Relaxed structures: LiTaO3

In LiTaO3, every Li atom was replaced by K, Cu or Ag. Each began in the structure of LiTaO3, and the atoms and the lattice relaxed within its symmetry.

KTaO3 (R3m), relaxed in PBE (VASP):
{"group": "R3m", "cell": {"a": 5.7, "c": 6.984}, "sites": [["K", "3a", 0, 0, 0.4975], ["O", "9b", 0.1669, 0.3338, 0.8259], ["Ta", "3a", 0, 0, 0.0012]]}

AgTaO3 (R3c), relaxed in PBE (VASP):
{"group": "R3c", "cell": {"a": 5.565, "c": 13.935}, "sites": [["Ag", "6a", 0, 0, 0.2484], ["O", "18b", 0.1083, 0.3338, 0.08], ["Ta", "6a", 0, 0, 0.4997]]}
